Computed properties of Pd6AlSn (Amm2)

Pd6AlSn was derived from Pd6AlSb (P4/mmm) by rearranging the Al and Sb atoms into a pattern of space group Amm2, then replacing Sb by Sn.

How was it computed?
Our DFT code relaxed the cell in r2SCAN, with our DFT code's soft PAW datasets, plane waves to 500 eV, Gaussian smearing of 0.1 eV. That geometry also served for the hybrid HSE06 (our DFT code). A copy was also relaxed with the machine-learned potential PET-OMat-S.

Computing times, on virtual CPUs of a shared AMD EPYC server
Method | k-points | One run
r2SCAN (our DFT code) | 6×4×6 | 3.6 min on 4 CPUs
r2SCAN (VASP) | 6×4×6 | not given
HSE06 (our DFT code) | 6×4×6 | 3.9 min on 16 CPUs
PET-OMat-S | n/a | under 1 s on 1 CPU
One run is the wall time to compute the 24-atom cell from scratch, at fixed geometry with those k-points, plus any analysis of its bands, orbitals and charges, which differs between methods.

HSE06 tends to make a metal's bands too wide and its moments too large, so a GGA is often nearer to measurement. The density of states is a broadened average over interpolated bands, and can be 20% or more from the value at the Fermi level itself.

What does the calculation predict?
Formation energy (eV/atom): r2SCAN gives −0.549, PET-OMat-S gives −0.566
Volume per atom (Å³): r2SCAN gives 15.28, PET-OMat-S gives 15.69
Density of states within 0.4 eV of E_F (states/eV per atom): r2SCAN gives 0.61, HSE06 gives 0.46

It has no band gap in r2SCAN, and the states at the Fermi level are mainly Pd d. It has none in HSE06 either.

What is known of its stability?
At 0 K, PET-OMat-S finds a vibration that is very soft or unstable.

Where are the atoms?
Orthorhombic, Amm2 (No. 38), with a = 7.866 Å, b = 5.575 Å, c = 16.727 Å
Al 2a (0, 0, 0.4990), 2a (0, 0, 0.8356), 2b (1/2, 0, 0.4995)
Sn 2a (0, 0, 0.1653), 2b (1/2, 0, 0.8343), 2b (1/2, 0, 0.1667)
Pd 2a (0, 0, 0.9980), 2a (0, 0, 0.3368), 2a (0, 0, 0.6645), 2b (1/2, 0, 0.9987), 2b (1/2, 0, 0.3377), 2b (1/2, 0, 0.6643), 8f (0.245, 0.247, 0.4179), 8f (0.244, 0.253, 0.2516), 8f (0.250, 0.255, 0.0804)